Relaxed structures: TaNbCN

One point defect at a time was put into TaNbCN: N vacancy; Nb vacancy; Ta-on-Nb antisite. The perfect cell has 28 atoms. Its lattice was held, and the atoms relaxed.

TaNbCN (R3m), relaxed in r2SCAN (VASP):
{"group": "R3m", "cell": {"a": 3.148, "c": 15.468}, "sites": [["C", "3a", 0, 0, 0.5017], ["N", "3a", 0, 0, 0.9973], ["Nb", "3a", 0, 0, 0.7575], ["Ta", "3a", 0, 0, 0.2436]]}

A neutral N vacancy in TaNbCN (R3m), 28-atom cell, relaxed in r2SCAN (VASP):
{"group": "R3", "cell": {"a": 8.329, "c": 15.468}, "sites": [["C", "3a", 0, 0, 0.9276], ["C", "9b", 0.0457, 0.8074, 0.5933], ["C", "9b", 0.1403, 0.4282, 0.9269], ["N", "9b", 0.0456, 0.8106, 0.098], ["N", "9b", 0.1445, 0.4319, 0.431], ["Nb", "3a", 0, 0, 0.6692], ["Nb", "9b", 0.0506, 0.8122, 0.343], ["Nb", "9b", 0.1415, 0.4254, 0.6712], ["Ta", "3a", 0, 0, 0.187], ["Ta", "9b", 0.0487, 0.8095, 0.8516], ["Ta", "9b", 0.1451, 0.4278, 0.1801]]}

A neutral N vacancy in TaNbCN (R3m), 28-atom cell, relaxed in PBE (VASP):
{"group": "R3", "cell": {"a": 8.343, "c": 15.507}, "sites": [["C", "3a", 0, 0, 0.9273], ["C", "9b", 0.0468, 0.8095, 0.5926], ["C", "9b", 0.1416, 0.4288, 0.9285], ["N", "9b", 0.0464, 0.8105, 0.0977], ["N", "9b", 0.1438, 0.4305, 0.4307], ["Nb", "3a", 0, 0, 0.67], ["Nb", "9b", 0.0504, 0.8072, 0.3413], ["Nb", "9b", 0.1437, 0.4276, 0.6717], ["Ta", "3a", 0, 0, 0.1866], ["Ta", "9b", 0.0493, 0.8104, 0.8511], ["Ta", "9b", 0.1409, 0.4244, 0.1814]]}

A neutral Nb vacancy in TaNbCN (R3m), 28-atom cell, relaxed in r2SCAN (VASP):
{"group": "R3", "cell": {"a": 8.329, "c": 15.468}, "sites": [["C", "3a", 0, 0, 0.9273], ["C", "9b", 0.05, 0.8074, 0.5941], ["C", "9b", 0.144, 0.4268, 0.9268], ["N", "3a", 0, 0, 0.4327], ["N", "9b", 0.0452, 0.808, 0.0987], ["N", "9b", 0.1342, 0.414, 0.4322], ["Nb", "9b", 0.0531, 0.8096, 0.3394], ["Nb", "9b", 0.1435, 0.426, 0.6709], ["Ta", "3a", 0, 0, 0.1849], ["Ta", "9b", 0.0574, 0.8253, 0.8446], ["Ta", "9b", 0.1497, 0.4353, 0.1879]]}

A neutral Nb vacancy in TaNbCN (R3m), 28-atom cell, relaxed in PBE (VASP):
{"group": "R3", "cell": {"a": 8.343, "c": 15.507}, "sites": [["C", "3a", 0, 0, 0.9274], ["C", "9b", 0.0498, 0.8082, 0.5947], ["C", "9b", 0.1436, 0.427, 0.9271], ["N", "3a", 0, 0, 0.4324], ["N", "9b", 0.0456, 0.8083, 0.0984], ["N", "9b", 0.1354, 0.4152, 0.4318], ["Nb", "9b", 0.0525, 0.8091, 0.3396], ["Nb", "9b", 0.1433, 0.4257, 0.6714], ["Ta", "3a", 0, 0, 0.1844], ["Ta", "9b", 0.0563, 0.8235, 0.8445], ["Ta", "9b", 0.1492, 0.4351, 0.1873]]}

A neutral Ta-on-Nb antisite in TaNbCN (R3m), 28-atom cell, relaxed in r2SCAN (VASP):
{"group": "R3", "cell": {"a": 8.329, "c": 15.468}, "sites": [["C", "3a", 0, 0, 0.9267], ["C", "9b", 0.0467, 0.8111, 0.5943], ["C", "9b", 0.1427, 0.4285, 0.9267], ["N", "3a", 0, 0, 0.431], ["N", "9b", 0.0479, 0.8097, 0.0978], ["N", "9b", 0.1454, 0.4319, 0.4306], ["Nb", "9b", 0.0471, 0.8096, 0.3376], ["Nb", "9b", 0.143, 0.4288, 0.6711], ["Ta", "3a", 0, 0, 0.185], ["Ta", "3a", 0, 0, 0.6718], ["Ta", "9b", 0.0458, 0.8073, 0.8524], ["Ta", "9b", 0.1421, 0.428, 0.1847]]}
